Relaxed structures: ZrSi2C3

In ZrSi2C3, every Si atom was replaced by Ge or Sn. Each began in the structure of ZrSi2C3, and the atoms and the lattice relaxed within its symmetry.

ZrSi2C3 (Imm2), relaxed in r2SCAN (our DFT code):
{"group": "Imm2", "cell": {"a": 3.212, "b": 9.925, "c": 4.569}, "sites": [["C", "2a", 0, 0, 0.0591], ["C", "4d", 0, 0.3135, 0.975], ["Si", "4d", 0, 0.1717, 0.2477], ["Zr", "2b", 0, 0.5, 0.2453]]}

ZrSi2C3 (Imm2), relaxed in PBE0-1/3 (our DFT code):
{"group": "Imm2", "cell": {"a": 3.202, "b": 9.89, "c": 4.548}, "sites": [["C", "2a", 0, 0, 0.9422], ["C", "4d", 0, 0.314, 0.0244], ["Si", "4d", 0, 0.1718, 0.7523], ["Zr", "2b", 0, 0.5, 0.7543]]}

ZrSi2C3 (Imm2), relaxed in LDA (CP2K):
{"group": "Imm2", "cell": {"a": 3.173, "b": 9.852, "c": 4.505}, "sites": [["C", "2a", 0, 0, 0.0588], ["C", "4d", 0, 0.3137, 0.9759], ["Si", "4d", 0, 0.1716, 0.2481], ["Zr", "2b", 0, 0.5, 0.2432]]}

ZrGe2C3 (Imm2), relaxed in r2SCAN (our DFT code):
{"group": "Imm2", "cell": {"a": 3.334, "b": 10.226, "c": 4.734}, "sites": [["C", "2a", 0, 0, 0.9633], ["C", "4d", 0, 0.3208, 0.0151], ["Ge", "4d", 0, 0.1699, 0.7519], ["Zr", "2b", 0, 0.5, 0.7528]]}

ZrGe2C3 (Imm2), relaxed in PBE0-1/3 (our DFT code):
{"group": "Imm2", "cell": {"a": 3.321, "b": 10.173, "c": 4.714}, "sites": [["C", "2a", 0, 0, 0.9637], ["C", "4d", 0, 0.3209, 0.0152], ["Ge", "4d", 0, 0.17, 0.7518], ["Zr", "2b", 0, 0.5, 0.7522]]}

ZrGe2C3 (Imm2), relaxed in LDA (CP2K):
{"group": "Imm2", "cell": {"a": 3.28, "b": 10.117, "c": 4.66}, "sites": [["C", "2a", 0, 0, 0.0378], ["C", "4d", 0, 0.3204, 0.9851], ["Ge", "4d", 0, 0.17, 0.2484], ["Zr", "2b", 0, 0.5, 0.2453]]}

ZrSn2C3 (Imm2), relaxed in r2SCAN (our DFT code):
{"group": "Imm2", "cell": {"a": 3.585, "b": 10.802, "c": 5.06}, "sites": [["C", "2a", 0, 0, 0.0008], ["C", "4d", 0, 0.3331, 0.9989], ["Sn", "4d", 0, 0.1665, 0.7508], ["Zr", "2b", 0, 0.5, 0.7498]]}

ZrSn2C3 (Imm2), relaxed in PBE0-1/3 (our DFT code):
{"group": "Imm2", "cell": {"a": 3.563, "b": 10.723, "c": 5.029}, "sites": [["C", "2a", 0, 0, 0.0003], ["C", "4d", 0, 0.3328, 0.0002], ["Sn", "4d", 0, 0.1667, 0.2494], ["Zr", "2b", 0, 0.5, 0.2503]]}

ZrSn2C3 (Imm2), relaxed in LDA (CP2K):
{"group": "Imm2", "cell": {"a": 3.522, "b": 10.649, "c": 4.977}, "sites": [["C", "2a", 0, 0, 0.0009], ["C", "4d", 0, 0.3324, 0.0006], ["Sn", "4d", 0, 0.1665, 0.2495], ["Zr", "2b", 0, 0.5, 0.2488]]}

ZrGe2C3 (Imm2), held on the lattice of ZrSi2C3, relaxed in r2SCAN (our DFT code):
{"group": "Imm2", "cell": {"a": 3.212, "b": 9.925, "c": 4.569}, "sites": [["C", "2a", 0, 0, 0.0413], ["C", "4d", 0, 0.3192, 0.9839], ["Ge", "4d", 0, 0.1698, 0.2488], ["Zr", "2b", 0, 0.5, 0.2433]]}

ZrGe2C3 (Imm2), held on the lattice of ZrSi2C3, relaxed in PBE0-1/3 (our DFT code):
{"group": "Imm2", "cell": {"a": 3.202, "b": 9.89, "c": 4.549}, "sites": [["C", "2a", 0, 0, 0.0404], ["C", "4d", 0, 0.3196, 0.9842], ["Ge", "4d", 0, 0.1699, 0.2488], ["Zr", "2b", 0, 0.5, 0.2437]]}

ZrGe2C3 (Imm2), held on the lattice of ZrSi2C3, relaxed in LDA (CP2K):
{"group": "Imm2", "cell": {"a": 3.173, "b": 9.852, "c": 4.505}, "sites": [["C", "2a", 0, 0, 0.9576], ["C", "4d", 0, 0.3188, 0.0159], ["Ge", "4d", 0, 0.1698, 0.7511], ["Zr", "2b", 0, 0.5, 0.7584]]}
